Relaxed structures: Al5P2AsSb2

The P and Sb atoms of Al5P2AsSb2 were arranged in different patterns on the sites that they share. All patterns used one cell of 20 atoms with 8 of these sites, and the atoms and the lattice relaxed.

Al5P2AsSb2 (R3m), R3m order with 29% unlike pairs, relaxed in HSE06 (VASP):
{"group": "R3m", "cell": {"a": 4.09, "c": 50.303}, "sites": [["Al", "3a", 0, 0, 0.2066], ["Al", "3a", 0, 0, 0.3931], ["Al", "3a", 0, 0, 0.6009], ["Al", "3a", 0, 0, 0.7998], ["Al", "3a", 0, 0, 0.9989], ["As", "3a", 0, 0, 0.95], ["P", "3a", 0, 0, 0.346], ["P", "3a", 0, 0, 0.5537], ["Sb", "3a", 0, 0, 0.1538], ["Sb", "3a", 0, 0, 0.7472]]}

Al5P2AsSb2 (R3m), R3m order with 29% unlike pairs, relaxed in PBEsol (VASP):
{"group": "R3m", "cell": {"a": 4.091, "c": 50.286}, "sites": [["Al", "3a", 0, 0, 0.2068], ["Al", "3a", 0, 0, 0.393], ["Al", "3a", 0, 0, 0.6009], ["Al", "3a", 0, 0, 0.7998], ["Al", "3a", 0, 0, 0.9989], ["As", "3a", 0, 0, 0.9499], ["P", "3a", 0, 0, 0.3458], ["P", "3a", 0, 0, 0.5537], ["Sb", "3a", 0, 0, 0.154], ["Sb", "3a", 0, 0, 0.7472]]}

Al5P2AsSb2 (R3m), R3m order with 29% unlike pairs, relaxed in r2SCAN (VASP):
{"group": "R3m", "cell": {"a": 4.095, "c": 50.353}, "sites": [["Al", "3a", 0, 0, 0.2067], ["Al", "3a", 0, 0, 0.393], ["Al", "3a", 0, 0, 0.601], ["Al", "3a", 0, 0, 0.7998], ["Al", "3a", 0, 0, 0.9988], ["As", "3a", 0, 0, 0.95], ["P", "3a", 0, 0, 0.3459], ["P", "3a", 0, 0, 0.5538], ["Sb", "3a", 0, 0, 0.1538], ["Sb", "3a", 0, 0, 0.7472]]}

Al5P2AsSb2 (R3m), R3m order with 43% unlike pairs, relaxed in HSE06 (VASP):
{"group": "R3m", "cell": {"a": 4.089, "c": 50.313}, "sites": [["Al", "3a", 0, 0, 0.1976], ["Al", "3a", 0, 0, 0.3965], ["Al", "3a", 0, 0, 0.6045], ["Al", "3a", 0, 0, 0.8034], ["Al", "3a", 0, 0, 0.9987], ["As", "3a", 0, 0, 0.0476], ["P", "3a", 0, 0, 0.6516], ["P", "3a", 0, 0, 0.8505], ["Sb", "3a", 0, 0, 0.2504], ["Sb", "3a", 0, 0, 0.4493]]}

Al5P2AsSb2 (R3m), R3m order with 43% unlike pairs, relaxed in PBEsol (VASP):
{"group": "R3m", "cell": {"a": 4.09, "c": 50.288}, "sites": [["Al", "3a", 0, 0, 0.0014], ["Al", "3a", 0, 0, 0.1965], ["Al", "3a", 0, 0, 0.3954], ["Al", "3a", 0, 0, 0.6035], ["Al", "3a", 0, 0, 0.8025], ["As", "3a", 0, 0, 0.9524], ["P", "3a", 0, 0, 0.1494], ["P", "3a", 0, 0, 0.3483], ["Sb", "3a", 0, 0, 0.5508], ["Sb", "3a", 0, 0, 0.7497]]}

Al5P2AsSb2 (R3m), R3m order with 43% unlike pairs, relaxed in r2SCAN (VASP):
{"group": "R3m", "cell": {"a": 4.094, "c": 50.363}, "sites": [["Al", "3a", 0, 0, 0.0013], ["Al", "3a", 0, 0, 0.1966], ["Al", "3a", 0, 0, 0.3955], ["Al", "3a", 0, 0, 0.6035], ["Al", "3a", 0, 0, 0.8025], ["As", "3a", 0, 0, 0.9524], ["P", "3a", 0, 0, 0.1495], ["P", "3a", 0, 0, 0.3484], ["Sb", "3a", 0, 0, 0.5507], ["Sb", "3a", 0, 0, 0.7496]]}

Al5P2AsSb2 (R3m), R3m order with 21% unlike pairs, relaxed in HSE06 (VASP):
{"group": "R3m", "cell": {"a": 4.089, "c": 100.596}, "sites": [["Al", "3a", 0, 0, 0.1025], ["Al", "3a", 0, 0, 0.202], ["Al", "3a", 0, 0, 0.2998], ["Al", "3a", 0, 0, 0.3992], ["Al", "3a", 0, 0, 0.503], ["Al", "3a", 0, 0, 0.5964], ["Al", "3a", 0, 0, 0.6958], ["Al", "3a", 0, 0, 0.8059], ["Al", "3a", 0, 0, 0.8992], ["Al", "3a", 0, 0, 0.9969], ["As", "3a", 0, 0, 0.0214], ["As", "3a", 0, 0, 0.5274], ["P", "3a", 0, 0, 0.2255], ["P", "3a", 0, 0, 0.3233], ["P", "3a", 0, 0, 0.8294], ["P", "3a", 0, 0, 0.9228], ["Sb", "3a", 0, 0, 0.1288], ["Sb", "3a", 0, 0, 0.4256], ["Sb", "3a", 0, 0, 0.6228], ["Sb", "3a", 0, 0, 0.7223]]}

Al5P2AsSb2 (R3m), R3m order with 21% unlike pairs, relaxed in PBEsol (VASP):
{"group": "R3m", "cell": {"a": 4.091, "c": 100.579}, "sites": [["Al", "3a", 0, 0, 0.0032], ["Al", "3a", 0, 0, 0.1008], ["Al", "3a", 0, 0, 0.194], ["Al", "3a", 0, 0, 0.3043], ["Al", "3a", 0, 0, 0.4037], ["Al", "3a", 0, 0, 0.4969], ["Al", "3a", 0, 0, 0.6008], ["Al", "3a", 0, 0, 0.7002], ["Al", "3a", 0, 0, 0.798], ["Al", "3a", 0, 0, 0.8974], ["As", "3a", 0, 0, 0.4725], ["As", "3a", 0, 0, 0.9787], ["P", "3a", 0, 0, 0.0772], ["P", "3a", 0, 0, 0.1704], ["P", "3a", 0, 0, 0.6767], ["P", "3a", 0, 0, 0.7744], ["Sb", "3a", 0, 0, 0.2779], ["Sb", "3a", 0, 0, 0.3774], ["Sb", "3a", 0, 0, 0.5745], ["Sb", "3a", 0, 0, 0.8711]]}

Al5P2AsSb2 (R3m), R3m order with 21% unlike pairs, relaxed in r2SCAN (VASP):
{"group": "R3m", "cell": {"a": 4.095, "c": 100.717}, "sites": [["Al", "3a", 0, 0, 0.0031], ["Al", "3a", 0, 0, 0.1008], ["Al", "3a", 0, 0, 0.194], ["Al", "3a", 0, 0, 0.3042], ["Al", "3a", 0, 0, 0.4037], ["Al", "3a", 0, 0, 0.497], ["Al", "3a", 0, 0, 0.6008], ["Al", "3a", 0, 0, 0.7002], ["Al", "3a", 0, 0, 0.798], ["Al", "3a", 0, 0, 0.8974], ["As", "3a", 0, 0, 0.4725], ["As", "3a", 0, 0, 0.9787], ["P", "3a", 0, 0, 0.0772], ["P", "3a", 0, 0, 0.1705], ["P", "3a", 0, 0, 0.6767], ["P", "3a", 0, 0, 0.7745], ["Sb", "3a", 0, 0, 0.2778], ["Sb", "3a", 0, 0, 0.3773], ["Sb", "3a", 0, 0, 0.5744], ["Sb", "3a", 0, 0, 0.8711]]}

Al5P2AsSb2 (R3m), R3m order with 14% unlike pairs, relaxed in HSE06 (VASP):
{"group": "R3m", "cell": {"a": 4.09, "c": 50.305}, "sites": [["Al", "3a", 0, 0, 0.2076], ["Al", "3a", 0, 0, 0.3941], ["Al", "3a", 0, 0, 0.6019], ["Al", "3a", 0, 0, 0.8009], ["Al", "3a", 0, 0, 0.9963], ["As", "3a", 0, 0, 0.0452], ["P", "3a", 0, 0, 0.2547], ["P", "3a", 0, 0, 0.6491], ["Sb", "3a", 0, 0, 0.4469], ["Sb", "3a", 0, 0, 0.8535]]}

Al5P2AsSb2 (R3m), R3m order with 14% unlike pairs, relaxed in PBEsol (VASP):
{"group": "R3m", "cell": {"a": 4.091, "c": 50.289}, "sites": [["Al", "3a", 0, 0, 0.0039], ["Al", "3a", 0, 0, 0.1991], ["Al", "3a", 0, 0, 0.3981], ["Al", "3a", 0, 0, 0.606], ["Al", "3a", 0, 0, 0.7922], ["As", "3a", 0, 0, 0.9549], ["P", "3a", 0, 0, 0.3509], ["P", "3a", 0, 0, 0.7451], ["Sb", "3a", 0, 0, 0.1465], ["Sb", "3a", 0, 0, 0.5532]]}

Al5P2AsSb2 (R3m), R3m order with 14% unlike pairs, relaxed in r2SCAN (VASP):
{"group": "R3m", "cell": {"a": 4.096, "c": 50.358}, "sites": [["Al", "3a", 0, 0, 0.0037], ["Al", "3a", 0, 0, 0.1991], ["Al", "3a", 0, 0, 0.3981], ["Al", "3a", 0, 0, 0.606], ["Al", "3a", 0, 0, 0.7923], ["As", "3a", 0, 0, 0.9548], ["P", "3a", 0, 0, 0.3509], ["P", "3a", 0, 0, 0.7453], ["Sb", "3a", 0, 0, 0.1465], ["Sb", "3a", 0, 0, 0.5531]]}
